Relaxed structures: PtSn

Biaxial strain was applied to PtSn in the (0001) plane. Positive strain is tensile. The atoms and the rest of the lattice relaxed, so that the only stress is the imposed one.

PtSn (P63/mmc), relaxed in SG4 (VASP):
{"group": "P6_3/mmc", "cell": {"a": 4.118, "c": 5.433}, "sites": [["Pt", "2a", 0, 0, 0], ["Sn", "2c", "1/3", "2/3", 0.25]]}

PtSn (P63/mmc), -1.5% biaxial strain in the (0001) plane, relaxed in r2SCAN (our DFT code):
{"group": "P6_3/mmc", "cell": {"a": 4.074, "c": 5.53}, "sites": [["Pt", "2a", 0, 0, 0], ["Sn", "2c", "1/3", "2/3", 0.25]]}

PtSn (P63/mmc), -1.5% biaxial strain in the (0001) plane, relaxed in PBEsol (our DFT code):
{"group": "P6_3/mmc", "cell": {"a": 4.061, "c": 5.495}, "sites": [["Pt", "2a", 0, 0, 0], ["Sn", "2c", "1/3", "2/3", 0.25]]}

PtSn (P63/mmc), -1.5% biaxial strain in the (0001) plane, relaxed in SG4 (VASP):
{"group": "P6_3/mmc", "cell": {"a": 4.057, "c": 5.485}, "sites": [["Pt", "2a", 0, 0, 0], ["Sn", "2c", "1/3", "2/3", 0.25]]}

PtSn (P63/mmc), -1.5% biaxial strain in the (0001) plane, relaxed in revTPSS (VASP):
{"group": "P6_3/mmc", "cell": {"a": 4.048, "c": 5.498}, "sites": [["Pt", "2a", 0, 0, 0], ["Sn", "2c", "1/3", "2/3", 0.25]]}

PtSn (P63/mmc), -1.5% biaxial strain in the (0001) plane, relaxed in HISS (our DFT code):
{"group": "P6_3/mmc", "cell": {"a": 4.052, "c": 5.5}, "sites": [["Pt", "2a", 0, 0, 0], ["Sn", "2c", "1/3", "2/3", 0.25]]}

PtSn (P63/mmc), -1.5% biaxial strain in the (0001) plane, relaxed in HSE06 (our DFT code):
{"group": "P6_3/mmc", "cell": {"a": 4.071, "c": 5.512}, "sites": [["Pt", "2a", 0, 0, 0], ["Sn", "2c", "1/3", "2/3", 0.25]]}

PtSn (P63/mmc), -0.75% biaxial strain in the (0001) plane, relaxed in r2SCAN (our DFT code):
{"group": "P6_3/mmc", "cell": {"a": 4.105, "c": 5.502}, "sites": [["Pt", "2a", 0, 0, 0], ["Sn", "2c", "1/3", "2/3", 0.25]]}

PtSn (P63/mmc), -0.75% biaxial strain in the (0001) plane, relaxed in PBEsol (our DFT code):
{"group": "P6_3/mmc", "cell": {"a": 4.092, "c": 5.467}, "sites": [["Pt", "2a", 0, 0, 0], ["Sn", "2c", "1/3", "2/3", 0.25]]}

PtSn (P63/mmc), -0.75% biaxial strain in the (0001) plane, relaxed in SG4 (VASP):
{"group": "P6_3/mmc", "cell": {"a": 4.088, "c": 5.457}, "sites": [["Pt", "2a", 0, 0, 0], ["Sn", "2c", "1/3", "2/3", 0.25]]}

PtSn (P63/mmc), -0.75% biaxial strain in the (0001) plane, relaxed in revTPSS (VASP):
{"group": "P6_3/mmc", "cell": {"a": 4.079, "c": 5.469}, "sites": [["Pt", "2a", 0, 0, 0], ["Sn", "2c", "1/3", "2/3", 0.25]]}

PtSn (P63/mmc), -0.75% biaxial strain in the (0001) plane, relaxed in HISS (our DFT code):
{"group": "P6_3/mmc", "cell": {"a": 4.083, "c": 5.469}, "sites": [["Pt", "2a", 0, 0, 0], ["Sn", "2c", "1/3", "2/3", 0.25]]}

PtSn (P63/mmc), -0.75% biaxial strain in the (0001) plane, relaxed in HSE06 (our DFT code):
{"group": "P6_3/mmc", "cell": {"a": 4.102, "c": 5.482}, "sites": [["Pt", "2a", 0, 0, 0], ["Sn", "2c", "1/3", "2/3", 0.25]]}

PtSn (P63/mmc), +0.75% biaxial strain in the (0001) plane, relaxed in r2SCAN (our DFT code):
{"group": "P6_3/mmc", "cell": {"a": 4.167, "c": 5.455}, "sites": [["Pt", "2a", 0, 0, 0], ["Sn", "2c", "1/3", "2/3", 0.25]]}

PtSn (P63/mmc), +0.75% biaxial strain in the (0001) plane, relaxed in PBEsol (our DFT code):
{"group": "P6_3/mmc", "cell": {"a": 4.154, "c": 5.419}, "sites": [["Pt", "2a", 0, 0, 0], ["Sn", "2c", "1/3", "2/3", 0.25]]}

PtSn (P63/mmc), +0.75% biaxial strain in the (0001) plane, relaxed in SG4 (VASP):
{"group": "P6_3/mmc", "cell": {"a": 4.15, "c": 5.409}, "sites": [["Pt", "2a", 0, 0, 0], ["Sn", "2c", "1/3", "2/3", 0.25]]}

PtSn (P63/mmc), +0.75% biaxial strain in the (0001) plane, relaxed in revTPSS (VASP):
{"group": "P6_3/mmc", "cell": {"a": 4.141, "c": 5.42}, "sites": [["Pt", "2a", 0, 0, 0], ["Sn", "2c", "1/3", "2/3", 0.25]]}

PtSn (P63/mmc), +0.75% biaxial strain in the (0001) plane, relaxed in HISS (our DFT code):
{"group": "P6_3/mmc", "cell": {"a": 4.145, "c": 5.424}, "sites": [["Pt", "2a", 0, 0, 0], ["Sn", "2c", "1/3", "2/3", 0.25]]}

PtSn (P63/mmc), +0.75% biaxial strain in the (0001) plane, relaxed in HSE06 (our DFT code):
{"group": "P6_3/mmc", "cell": {"a": 4.164, "c": 5.435}, "sites": [["Pt", "2a", 0, 0, 0], ["Sn", "2c", "1/3", "2/3", 0.25]]}

PtSn (P63/mmc), +1.5% biaxial strain in the (0001) plane, relaxed in r2SCAN (our DFT code):
{"group": "P6_3/mmc", "cell": {"a": 4.198, "c": 5.433}, "sites": [["Pt", "2a", 0, 0, 0], ["Sn", "2c", "1/3", "2/3", 0.25]]}

PtSn (P63/mmc), +1.5% biaxial strain in the (0001) plane, relaxed in PBEsol (our DFT code):
{"group": "P6_3/mmc", "cell": {"a": 4.185, "c": 5.397}, "sites": [["Pt", "2a", 0, 0, 0], ["Sn", "2c", "1/3", "2/3", 0.25]]}

PtSn (P63/mmc), +1.5% biaxial strain in the (0001) plane, relaxed in SG4 (VASP):
{"group": "P6_3/mmc", "cell": {"a": 4.181, "c": 5.387}, "sites": [["Pt", "2a", 0, 0, 0], ["Sn", "2c", "1/3", "2/3", 0.25]]}

PtSn (P63/mmc), +1.5% biaxial strain in the (0001) plane, relaxed in revTPSS (VASP):
{"group": "P6_3/mmc", "cell": {"a": 4.171, "c": 5.398}, "sites": [["Pt", "2a", 0, 0, 0], ["Sn", "2c", "1/3", "2/3", 0.25]]}

PtSn (P63/mmc), +1.5% biaxial strain in the (0001) plane, relaxed in HISS (our DFT code):
{"group": "P6_3/mmc", "cell": {"a": 4.176, "c": 5.406}, "sites": [["Pt", "2a", 0, 0, 0], ["Sn", "2c", "1/3", "2/3", 0.25]]}

PtSn (P63/mmc), +1.5% biaxial strain in the (0001) plane, relaxed in HSE06 (our DFT code):
{"group": "P6_3/mmc", "cell": {"a": 4.195, "c": 5.417}, "sites": [["Pt", "2a", 0, 0, 0], ["Sn", "2c", "1/3", "2/3", 0.25]]}

PtSn (P63/mmc), +1.5% biaxial strain in the (0001) plane, other dimensions held, relaxed in r2SCAN (our DFT code):
{"group": "P6_3/mmc", "cell": {"a": 4.198, "c": 5.478}, "sites": [["Pt", "2a", 0, 0, 0], ["Sn", "2c", "1/3", "2/3", 0.25]]}

PtSn (P63/mmc), +1.5% biaxial strain in the (0001) plane, other dimensions held, relaxed in PBEsol (our DFT code):
{"group": "P6_3/mmc", "cell": {"a": 4.185, "c": 5.442}, "sites": [["Pt", "2a", 0, 0, 0], ["Sn", "2c", "1/3", "2/3", 0.25]]}

PtSn (P63/mmc), +1.5% biaxial strain in the (0001) plane, other dimensions held, relaxed in SG4 (VASP):
{"group": "P6_3/mmc", "cell": {"a": 4.181, "c": 5.432}, "sites": [["Pt", "2a", 0, 0, 0], ["Sn", "2c", "1/3", "2/3", 0.25]]}

PtSn (P63/mmc), +1.5% biaxial strain in the (0001) plane, other dimensions held, relaxed in revTPSS (VASP):
{"group": "P6_3/mmc", "cell": {"a": 4.171, "c": 5.443}, "sites": [["Pt", "2a", 0, 0, 0], ["Sn", "2c", "1/3", "2/3", 0.25]]}

PtSn (P63/mmc), +1.5% biaxial strain in the (0001) plane, other dimensions held, relaxed in HISS (our DFT code):
{"group": "P6_3/mmc", "cell": {"a": 4.176, "c": 5.443}, "sites": [["Pt", "2a", 0, 0, 0], ["Sn", "2c", "1/3", "2/3", 0.25]]}

PtSn (P63/mmc), +1.5% biaxial strain in the (0001) plane, other dimensions held, relaxed in HSE06 (our DFT code):
{"group": "P6_3/mmc", "cell": {"a": 4.195, "c": 5.456}, "sites": [["Pt", "2a", 0, 0, 0], ["Sn", "2c", "1/3", "2/3", 0.25]]}
